Relaxed structures: BaCaZn

Films of BaCaZn with (110) faces were cut to different thicknesses. Each has the bulk's composition, and bare surfaces. The in-plane lattice was held at the bulk's, and all atoms relaxed.

BaCaZn (P4/mmm), relaxed in LDA (SIESTA):
{"group": "P4/mmm", "cell": {"a": 3.792, "c": 13.165}, "sites": [["Ba", "2g", 0, 0, 0.3566], ["Ca", "2h", 0.5, 0.5, 0.1252], ["Zn", "1a", 0, 0, 0], ["Zn", "1d", 0.5, 0.5, 0.5]]}

The (110) surface of BaCaZn (P4/mmm), 5.5 Å film, relaxed in r2SCAN (our DFT code):
12
Lattice="14.2716 0 0 0 5.5546 0 0 0 15.7315" pbc="T T F"
Ba 5.078 2.777 6.232
Ba 9.193 2.777 6.232
Ca 1.797 0 6.626
Ca 12.474 0 6.626
Zn 0 2.777 6.695
Zn 7.136 0 6.897
Zn 7.136 2.777 8.835
Zn 0 0 9.036
Ca 1.797 2.777 9.106
Ca 12.474 2.777 9.106
Ba 5.078 0 9.499
Ba 9.193 0 9.499

The (110) surface of BaCaZn (P4/mmm), 5.5 Å film, relaxed in PBEsol (our DFT code):
12
Lattice="13.8345 0 0 0 5.463 0 0 0 15.7315" pbc="T T F"
Ba 4.896 2.732 6.262
Ba 8.939 2.732 6.262
Ca 1.771 0 6.624
Ca 12.064 0 6.624
Zn 0 2.732 6.729
Zn 6.917 0 6.933
Zn 6.917 2.732 8.799
Zn 0 0 9.003
Ca 1.771 2.732 9.107
Ca 12.064 2.732 9.107
Ba 4.896 0 9.47
Ba 8.939 0 9.47

The (110) surface of BaCaZn (P4/mmm), 5.5 Å film, relaxed in LDA (SIESTA):
12
Lattice="13.179 0 0 0 5.3611 0 0 0 15.7315" pbc="T T F"
Ba 4.593 2.681 6.295
Ba 8.586 2.681 6.295
Ca 1.716 0 6.677
Ca 11.463 0 6.677
Zn 0 2.681 6.693
Zn 6.59 0 6.971
Zn 6.59 2.681 8.761
Zn 0 0 9.038
Ca 1.716 2.681 9.054
Ca 11.463 2.681 9.054
Ba 4.593 0 9.436
Ba 8.586 0 9.436

The (110) surface of BaCaZn (P4/mmm), 8.2 Å film, relaxed in r2SCAN (our DFT code):
18
Lattice="14.2716 0 0 0 5.5546 0 0 0 18.463" pbc="T T F"
Ba 5.127 2.777 6.221
Ba 9.145 2.777 6.221
Zn 7.136 0 6.569
Ca 1.782 0 6.713
Ca 12.489 0 6.713
Zn 0 2.777 6.765
Zn 0 0 9.232
Ba 5.183 0 9.232
Ba 9.088 0 9.232
Ca 1.838 2.777 9.232
Zn 7.136 2.777 9.232
Ca 12.433 2.777 9.232
Ca 1.782 0 11.75
Ca 12.489 0 11.75
Zn 0 2.777 11.698
Zn 7.136 0 11.894
Ba 5.127 2.777 12.242
Ba 9.145 2.777 12.242

The (110) surface of BaCaZn (P4/mmm), 8.2 Å film, relaxed in PBEsol (our DFT code):
18
Lattice="13.8345 0 0 0 5.463 0 0 0 18.463" pbc="T T F"
Ba 4.962 2.732 6.268
Ba 8.872 2.732 6.268
Zn 6.917 0 6.621
Ca 1.753 0 6.732
Ca 12.081 0 6.732
Zn 0 2.732 6.801
Zn 0 0 9.232
Ba 5.009 0 9.232
Ba 8.826 0 9.232
Ca 1.818 2.732 9.232
Zn 6.917 2.732 9.232
Ca 12.017 2.732 9.232
Ca 1.753 0 11.731
Ca 12.081 0 11.731
Zn 0 2.732 11.662
Zn 6.917 0 11.842
Ba 4.962 2.732 12.195
Ba 8.872 2.732 12.195

The (110) surface of BaCaZn (P4/mmm), 8.2 Å film, relaxed in LDA (SIESTA):
18
Lattice="13.179 0 0 0 5.3611 0 0 0 18.463" pbc="T T F"
Ba 4.678 2.681 6.334
Ba 8.501 2.681 6.334
Zn 6.59 0 6.622
Ca 1.693 0 6.786
Ca 11.486 0 6.786
Zn 0 2.681 6.774
Zn 0 0 9.232
Ba 4.744 0 9.232
Ba 8.435 0 9.232
Ca 1.746 2.681 9.232
Zn 6.59 2.681 9.232
Ca 11.433 2.681 9.232
Ca 1.693 0 11.677
Ca 11.486 0 11.677
Zn 0 2.681 11.689
Zn 6.59 0 11.841
Ba 4.678 2.681 12.129
Ba 8.501 2.681 12.129

The (110) surface of BaCaZn (P4/mmm), 10.9 Å film, relaxed in r2SCAN (our DFT code):
24
Lattice="14.2716 0 0 0 5.5546 0 0 0 21.1945" pbc="T T F"
Ba 5.071 2.777 6.049
Ba 9.201 2.777 6.049
Zn 7.136 0 6.5
Ca 1.75 0 6.748
Ca 12.521 0 6.748
Zn 0 2.777 6.777
Zn 7.136 2.777 8.725
Ba 5.204 0 9.19
Ba 9.067 0 9.19
Zn 0 0 9.277
Ca 1.776 2.777 9.301
Ca 12.495 2.777 9.301
Ca 1.776 0 11.893
Ca 12.495 0 11.893
Zn 0 2.777 11.917
Ba 5.204 2.777 12.004
Ba 9.067 2.777 12.004
Zn 7.136 0 12.47
Zn 0 0 14.418
Ca 1.75 2.777 14.447
Ca 12.521 2.777 14.447
Zn 7.136 2.777 14.695
Ba 5.071 0 15.146
Ba 9.201 0 15.146

The (110) surface of BaCaZn (P4/mmm), 10.9 Å film, relaxed in PBEsol (our DFT code):
24
Lattice="13.8345 0 0 0 5.463 0 0 0 21.1945" pbc="T T F"
Ba 4.9 2.732 6.143
Ba 8.934 2.732 6.143
Zn 6.917 0 6.59
Ca 1.726 0 6.782
Ca 12.108 0 6.782
Zn 0 2.732 6.838
Zn 6.917 2.732 8.782
Ba 5.03 0 9.234
Ba 8.804 0 9.234
Zn 0 0 9.28
Ca 1.757 2.732 9.315
Ca 12.077 2.732 9.315
Ca 1.757 0 11.88
Ca 12.077 0 11.88
Zn 0 2.732 11.915
Ba 5.03 2.732 11.96
Ba 8.804 2.732 11.96
Zn 6.917 0 12.412
Zn 0 0 14.357
Ca 1.726 2.732 14.412
Ca 12.108 2.732 14.412
Zn 6.917 2.732 14.605
Ba 4.9 0 15.051
Ba 8.934 0 15.051

The (110) surface of BaCaZn (P4/mmm), 10.9 Å film, relaxed in LDA (SIESTA):
24
Lattice="13.179 0 0 0 5.3611 0 0 0 21.1945" pbc="T T F"
Ba 4.614 2.681 6.269
Ba 8.565 2.681 6.269
Zn 6.59 0 6.703
Zn 0 2.681 6.829
Ca 1.673 0 6.857
Ca 11.506 0 6.857
Zn 6.59 2.681 8.848
Zn 0 0 9.311
Ba 4.758 0 9.31
Ba 8.421 0 9.31
Ca 1.702 2.681 9.318
Ca 11.477 2.681 9.318
Ca 1.702 0 11.877
Ca 11.477 0 11.877
Zn 0 2.681 11.884
Ba 4.758 2.681 11.885
Ba 8.421 2.681 11.885
Zn 6.59 0 12.347
Ca 1.673 2.681 14.338
Ca 11.506 2.681 14.338
Zn 0 0 14.366
Zn 6.59 2.681 14.491
Ba 4.614 0 14.925
Ba 8.565 0 14.925
